Relaxed structures: LaTaN2O

One point defect at a time was put into LaTaN2O: Ta vacancy; O interstitial. The perfect cell has 40 atoms. Its lattice was held, and the atoms relaxed.

LaTaN2O (Pmc21), relaxed in PBEsol:
{"group": "Pmc2_1", "cell": {"a": 4.07, "b": 5.642, "c": 5.698}, "sites": [["La", "2b", 0.5, 0.2518, 0.5007], ["N", "2a", 0, 0.4567, 0.7428], ["N", "2b", 0.5, 0.2158, 0.0501], ["O", "2a", 0, 0.0642, 0.3592], ["Ta", "2a", 0, 0.2565, 0.0171]]}

A neutral Ta vacancy in LaTaN2O (Pmc21), 40-atom cell, spin-polarized, relaxed in PBEsol:
39
Lattice="-8.1391 0 0 4.0696 5.6424 5.6981 -4.0696 5.6424 -5.6981" pbc="T T T"
O -10.174 5.976 -4.966
O -6.104 6.022 -4.823
La -8.258 4.315 -2.867
La -3.951 4.315 -2.867
N -8.067 7.029 -2.917
N -4.141 7.029 -2.917
Ta -6.104 7.055 -2.944
O -6.104 5.215 -2.106
O -2.035 5.184 -1.933
N -6.104 2.54 -1.401
N -2.035 2.505 -1.38
N -6.104 8.224 -1.357
N -2.035 8.245 -1.281
N -8.139 4.34 -0.29
N -4.07 4.34 -0.29
N -8.145 10.072 -0.271
N -4.064 10.072 -0.271
Ta -6.104 4.24 -0.128
Ta -2.035 4.176 -0.131
La -8.224 7.049 -0.144
La -3.984 7.049 -0.144
Ta -6.104 9.832 -0.132
Ta -2.035 9.915 -0.127
La -8.029 1.491 0.138
La -4.18 1.491 0.138
O -6.104 6.054 0.71
O -2.035 5.954 0.818
N -6.104 3.173 1.449
N -2.035 8.665 1.388
N -2.035 3.018 1.458
N -6.104 8.754 1.485
N -4.073 6.906 2.492
N 0.003 6.906 2.492
Ta -2.035 7.038 2.737
Ta -6.104 7.079 2.717
La -4.139 4.053 2.817
La 0.069 4.053 2.817
O -2.035 5.249 3.605
O 2.035 5.268 3.634

A neutral Ta vacancy in LaTaN2O (Pmc21), 40-atom cell, spin-polarized, relaxed in r2SCAN (doubtful):
39
Lattice="-8.1662 0 0 4.0831 5.685 5.7458 -4.0831 5.685 -5.7458" pbc="T T T"
O -10.208 5.968 -5.001
O -6.125 6.041 -4.852
N -8.1 7.053 -2.979
Ta -6.125 7.14 -2.956
N -4.15 7.053 -2.979
La -8.293 4.418 -2.898
La -3.957 4.418 -2.898
O -6.125 5.3 -2.108
O -2.042 5.235 -1.905
N -2.042 2.519 -1.395
N -6.125 2.563 -1.422
N -6.125 8.281 -1.371
N -2.042 8.312 -1.281
N -8.167 4.361 -0.299
N -4.082 4.361 -0.299
N -8.176 10.099 -0.273
N -4.073 10.099 -0.273
La -8.252 7.058 -0.176
La -3.997 7.058 -0.176
Ta -2.042 4.188 -0.126
Ta -6.125 4.261 -0.121
Ta -6.125 9.866 -0.128
Ta -2.042 10.007 -0.13
La -4.205 1.493 0.176
La 0.122 1.493 0.176
O -6.125 6.074 0.738
O -2.042 5.963 0.852
N -2.042 8.722 1.366
N -2.042 3.042 1.467
N -6.125 3.227 1.451
N -6.125 8.814 1.49
N -4.083 7.004 2.529
N 0 7.004 2.529
Ta -6.125 7.161 2.746
La -4.157 4.106 2.805
La 0.073 4.106 2.805
Ta -2.042 7.103 2.768
O -2.042 5.324 3.647
O 2.042 5.33 3.67

A neutral O interstitial in LaTaN2O (Pmc21), 40-atom cell, relaxed in PBEsol:
41
Lattice="-8.1391 0 0 4.0696 5.6424 5.6981 -4.0696 5.6424 -5.6981" pbc="T T T"
O -10.307 6.026 -4.893
O -5.972 6.026 -4.893
N -8.139 6.579 -3.429
N -4.07 6.899 -3.146
Ta -10.218 7.103 -2.978
Ta -6.061 7.103 -2.978
La -8.139 4.14 -2.872
La -4.07 4.265 -2.829
O -8.139 7.474 -2.296
O -6.169 5.363 -1.982
O -1.97 5.363 -1.982
N -6.079 2.641 -1.378
N -2.06 2.641 -1.378
N -5.801 8.303 -1.397
N -2.338 8.303 -1.397
N -8.139 9.92 -0.355
N -4.07 4.509 -0.314
N -8.139 4.337 -0.158
La -8.139 1.433 -0.079
La -4.07 1.432 -0.104
Ta -6.098 4.219 -0.065
Ta -2.041 4.219 -0.065
Ta -6.089 9.832 -0.105
Ta -2.051 9.832 -0.105
N -4.07 10.208 -0.077
La -4.07 7.072 -0.002
La 0 7.12 0.121
O -6.122 6.013 0.872
O -2.018 6.013 0.872
N -5.953 3.069 1.491
N -2.186 3.069 1.491
N -6.154 8.714 1.486
N -1.985 8.714 1.486
N -4.07 6.932 2.638
N 0 6.874 2.651
Ta -6.12 7.126 2.774
Ta -2.019 7.126 2.774
La 0 4.187 2.913
La -4.07 4.336 2.853
O -2.02 5.34 3.721
O 2.02 5.34 3.721

A neutral O interstitial in LaTaN2O (Pmc21), 40-atom cell, relaxed in r2SCAN:
41
Lattice="-8.1662 0 0 4.0831 5.685 5.7458 -4.0831 5.685 -5.7458" pbc="T T T"
O -10.35 6.033 -4.912
O -5.983 6.033 -4.912
N -8.166 6.646 -3.459
N -4.083 6.966 -3.171
Ta -10.258 7.175 -2.992
Ta -6.074 7.175 -2.992
La -8.166 4.198 -2.891
La -4.083 4.313 -2.857
O -8.166 7.555 -2.325
O -6.185 5.44 -1.984
O -1.981 5.44 -1.984
N -6.1 2.672 -1.407
N -2.067 2.672 -1.407
N -5.819 8.375 -1.418
N -2.347 8.375 -1.418
N -8.166 9.98 -0.365
N -4.083 4.525 -0.314
N -8.166 4.369 -0.17
La -8.166 1.406 -0.082
La -4.083 1.415 -0.105
Ta -6.118 4.232 -0.06
Ta -2.048 4.232 -0.06
Ta -6.11 9.89 -0.101
Ta -2.056 9.89 -0.101
N -4.083 10.278 -0.088
La -4.083 7.107 -0.004
La 0 7.135 0.107
O -6.139 6.022 0.899
O -2.027 6.022 0.899
N -5.989 3.082 1.488
N -2.178 3.082 1.488
N -6.164 8.768 1.48
N -2.002 8.768 1.48
N 0 6.949 2.665
N -4.083 6.998 2.66
Ta -6.14 7.197 2.8
Ta -2.026 7.197 2.8
La 0 4.245 2.936
La -4.083 4.385 2.87
O -2.03 5.415 3.769
O 2.03 5.415 3.769
